Relaxed structures: HfPt2Se3Te3

In HfPt2Se3Te3, every Hf atom was replaced by Ti, Zr or Nb. Each began in the structure of HfPt2Se3Te3, and the atoms and the lattice relaxed within its symmetry.

HfPt2Se3Te3 (P3m1), relaxed in BEEF-vdW (VASP):
{"group": "P3m1", "cell": {"a": 3.894, "c": 18.16}, "sites": [["Hf", "1a", 0, 0, 0.6733], ["Pt", "1a", 0, 0, 0.0181], ["Pt", "1a", 0, 0, 0.3066], ["Se", "1b", "1/3", "2/3", 0.0874], ["Se", "1c", "2/3", "1/3", 0.2344], ["Se", "1c", "2/3", "1/3", 0.9483], ["Te", "1b", "1/3", "2/3", 0.3859], ["Te", "1b", "1/3", "2/3", 0.7731], ["Te", "1c", "2/3", "1/3", 0.5731]]}

HfPt2Se3Te3 (P3m1), relaxed in rev-vdW-DF2 (CP2K):
{"group": "P3m1", "cell": {"a": 3.891, "c": 17.346}, "sites": [["Hf", "1a", 0, 0, 0.6743], ["Pt", "1a", 0, 0, 0.0186], ["Pt", "1a", 0, 0, 0.3041], ["Se", "1b", "1/3", "2/3", 0.0909], ["Se", "1c", "2/3", "1/3", 0.2293], ["Se", "1c", "2/3", "1/3", 0.946], ["Te", "1b", "1/3", "2/3", 0.3885], ["Te", "1b", "1/3", "2/3", 0.7781], ["Te", "1c", "2/3", "1/3", 0.5702]]}

TiPt2Se3Te3 (P3m1), relaxed in BEEF-vdW (VASP):
{"group": "P3m1", "cell": {"a": 3.851, "c": 17.923}, "sites": [["Pt", "1a", 0, 0, 0.0136], ["Pt", "1a", 0, 0, 0.3109], ["Se", "1b", "1/3", "2/3", 0.0851], ["Se", "1c", "2/3", "1/3", 0.2366], ["Se", "1c", "2/3", "1/3", 0.9418], ["Te", "1b", "1/3", "2/3", 0.3926], ["Te", "1b", "1/3", "2/3", 0.7681], ["Te", "1c", "2/3", "1/3", 0.5781], ["Ti", "1a", 0, 0, 0.6732]]}

TiPt2Se3Te3 (P3m1), relaxed in rev-vdW-DF2 (CP2K):
{"group": "P3m1", "cell": {"a": 3.85, "c": 17.07}, "sites": [["Pt", "1a", 0, 0, 0.0139], ["Pt", "1a", 0, 0, 0.309], ["Se", "1b", "1/3", "2/3", 0.0886], ["Se", "1c", "2/3", "1/3", 0.2318], ["Se", "1c", "2/3", "1/3", 0.9388], ["Te", "1b", "1/3", "2/3", 0.3961], ["Te", "1b", "1/3", "2/3", 0.7724], ["Te", "1c", "2/3", "1/3", 0.5754], ["Ti", "1a", 0, 0, 0.6739]]}

ZrPt2Se3Te3 (P3m1), relaxed in BEEF-vdW (VASP):
{"group": "P3m1", "cell": {"a": 3.894, "c": 18.04}, "sites": [["Pt", "1a", 0, 0, 0.0176], ["Pt", "1a", 0, 0, 0.3073], ["Se", "1b", "1/3", "2/3", 0.0873], ["Se", "1c", "2/3", "1/3", 0.2346], ["Se", "1c", "2/3", "1/3", 0.9474], ["Te", "1b", "1/3", "2/3", 0.387], ["Te", "1b", "1/3", "2/3", 0.7755], ["Te", "1c", "2/3", "1/3", 0.5702], ["Zr", "1a", 0, 0, 0.673]]}

ZrPt2Se3Te3 (P3m1), relaxed in rev-vdW-DF2 (CP2K):
{"group": "P3m1", "cell": {"a": 3.891, "c": 17.264}, "sites": [["Pt", "1a", 0, 0, 0.018], ["Pt", "1a", 0, 0, 0.3052], ["Se", "1b", "1/3", "2/3", 0.0906], ["Se", "1c", "2/3", "1/3", 0.2301], ["Se", "1c", "2/3", "1/3", 0.945], ["Te", "1b", "1/3", "2/3", 0.39], ["Te", "1b", "1/3", "2/3", 0.7805], ["Te", "1c", "2/3", "1/3", 0.5668], ["Zr", "1a", 0, 0, 0.6737]]}

NbPt2Se3Te3 (P3m1), relaxed in r2SCAN+D3(BJ) (our DFT code):
{"group": "P3m1", "cell": {"a": 3.773, "c": 17.423}, "sites": [["Nb", "1a", 0, 0, 0.6752], ["Pt", "1a", 0, 0, 0.0159], ["Pt", "1a", 0, 0, 0.3064], ["Se", "1b", "1/3", "2/3", 0.0887], ["Se", "1c", "2/3", "1/3", 0.2308], ["Se", "1c", "2/3", "1/3", 0.9427], ["Te", "1b", "1/3", "2/3", 0.3902], ["Te", "1b", "1/3", "2/3", 0.777], ["Te", "1c", "2/3", "1/3", 0.5732]]}

NbPt2Se3Te3 (P3m1), relaxed in rVV10 (our DFT code):
{"group": "P3m1", "cell": {"a": 3.854, "c": 17.456}, "sites": [["Nb", "1a", 0, 0, 0.6747], ["Pt", "1a", 0, 0, 0.0151], ["Pt", "1a", 0, 0, 0.3076], ["Se", "1b", "1/3", "2/3", 0.0896], ["Se", "1c", "2/3", "1/3", 0.2303], ["Se", "1c", "2/3", "1/3", 0.9404], ["Te", "1b", "1/3", "2/3", 0.3929], ["Te", "1b", "1/3", "2/3", 0.7776], ["Te", "1c", "2/3", "1/3", 0.5718]]}

NbPt2Se3Te3 (P3m1), relaxed in BEEF-vdW (VASP):
{"group": "P3m1", "cell": {"a": 3.814, "c": 18.512}, "sites": [["Nb", "1a", 0, 0, 0.6755], ["Pt", "1a", 0, 0, 0.0135], ["Pt", "1a", 0, 0, 0.3087], ["Se", "1b", "1/3", "2/3", 0.0838], ["Se", "1c", "2/3", "1/3", 0.2357], ["Se", "1c", "2/3", "1/3", 0.943], ["Te", "1b", "1/3", "2/3", 0.3891], ["Te", "1b", "1/3", "2/3", 0.7725], ["Te", "1c", "2/3", "1/3", 0.5782]]}

NbPt2Se3Te3 (P3m1), relaxed in HSE06+D3(BJ) (our DFT code):
{"group": "P3m1", "cell": {"a": 3.732, "c": 16.15}, "sites": [["Nb", "1a", 0, 0, 0.6726], ["Pt", "1a", 0, 0, 0.0153], ["Pt", "1a", 0, 0, 0.3091], ["Se", "1b", "1/3", "2/3", 0.093], ["Se", "1c", "2/3", "1/3", 0.2287], ["Se", "1c", "2/3", "1/3", 0.9374], ["Te", "1b", "1/3", "2/3", 0.3984], ["Te", "1b", "1/3", "2/3", 0.7815], ["Te", "1c", "2/3", "1/3", 0.5641]]}

NbPt2Se3Te3 (P3m1), relaxed in rev-vdW-DF2 (CP2K):
{"group": "P3m1", "cell": {"a": 3.826, "c": 17.488}, "sites": [["Nb", "1a", 0, 0, 0.6751], ["Pt", "1a", 0, 0, 0.0158], ["Pt", "1a", 0, 0, 0.3057], ["Se", "1b", "1/3", "2/3", 0.0895], ["Se", "1c", "2/3", "1/3", 0.2299], ["Se", "1c", "2/3", "1/3", 0.9419], ["Te", "1b", "1/3", "2/3", 0.3919], ["Te", "1b", "1/3", "2/3", 0.7775], ["Te", "1c", "2/3", "1/3", 0.5728]]}

TiPt2Se3Te3 (P3m1), held on the lattice of HfPt2Se3Te3, relaxed in BEEF-vdW (VASP):
{"group": "P3m1", "cell": {"a": 3.894, "c": 18.161}, "sites": [["Pt", "1a", 0, 0, 0.0149], ["Pt", "1a", 0, 0, 0.3104], ["Se", "1b", "1/3", "2/3", 0.0844], ["Se", "1c", "2/3", "1/3", 0.238], ["Se", "1c", "2/3", "1/3", 0.945], ["Te", "1b", "1/3", "2/3", 0.3898], ["Te", "1b", "1/3", "2/3", 0.7655], ["Te", "1c", "2/3", "1/3", 0.5794], ["Ti", "1a", 0, 0, 0.6726]]}

TiPt2Se3Te3 (P3m1), held on the lattice of HfPt2Se3Te3, relaxed in rev-vdW-DF2 (CP2K):
{"group": "P3m1", "cell": {"a": 3.891, "c": 17.352}, "sites": [["Pt", "1a", 0, 0, 0.0147], ["Pt", "1a", 0, 0, 0.3078], ["Se", "1b", "1/3", "2/3", 0.0873], ["Se", "1c", "2/3", "1/3", 0.2327], ["Se", "1c", "2/3", "1/3", 0.9416], ["Te", "1b", "1/3", "2/3", 0.3926], ["Te", "1b", "1/3", "2/3", 0.7709], ["Te", "1c", "2/3", "1/3", 0.5779], ["Ti", "1a", 0, 0, 0.6744]]}
